Crystal record: Y2InSn5 (I4/mmm)

This crystal was modelled from YAl3 (Pm-3m) by replacing 16.7% of the Al by In in an ordered pattern, then replacing Al by Sn.

The DFT code relaxed the cell in PBE, with the DFT code's soft PAW datasets, plane waves to 420 eV, Gaussian smearing of 0.1 eV. A copy was also relaxed with the machine-learned potential MACE-MPA-0.

Computing times, on virtual CPUs of a shared Intel Xeon (Granite Rapids) server
Method | k-points | One run
PBE | 8×8×8 | 1.8 min on 1 CPU
MACE-MPA-0 | n/a | under 1 s on 1 CPU
One run is the wall time to compute the 8-atom cell from scratch, at fixed geometry with those k-points, plus any analysis of its bands, orbitals and charges, which differs between methods.

The density of states is a broadened average over interpolated bands, and can be 20% or more from the value at the Fermi level itself.

Property | Method and value
Formation energy (eV/atom) | PBE gives −0.441, MACE-MPA-0 gives −0.442
Volume per atom (Å³) | PBE gives 26.15, MACE-MPA-0 gives 26.12
Bulk modulus (GPa) | PBE gives 57, MACE-MPA-0 gives 57
Density of states at E_F (states/eV per atom) | PBE gives 0.50
Shear modulus (GPa) | PBE gives 19, MACE-MPA-0 gives 20
Debye temperature from elasticity (K) | PBE gives 186, MACE-MPA-0 gives 189

It has no band gap in PBE, and the states at the Fermi level are mainly Sn p and Y d.

At 0 K, MACE-MPA-0 finds no imaginary vibration in a supercell of 64 atoms.

data_Y2InSn5
_symmetry_space_group_name_H-M 'I4/mmm'
_symmetry_Int_Tables_number 139
_cell_length_a 6.709
_cell_length_b 6.709
_cell_length_c 9.296
_cell_angle_alpha 90
_cell_angle_beta 90
_cell_angle_gamma 90
loop_
_atom_site_label
_atom_site_fract_x
_atom_site_fract_y
_atom_site_fract_z
In1 0 0 0.5
Sn1 0 0 0
Sn2 0.25 0.25 0.25
Y1 0 0.5 0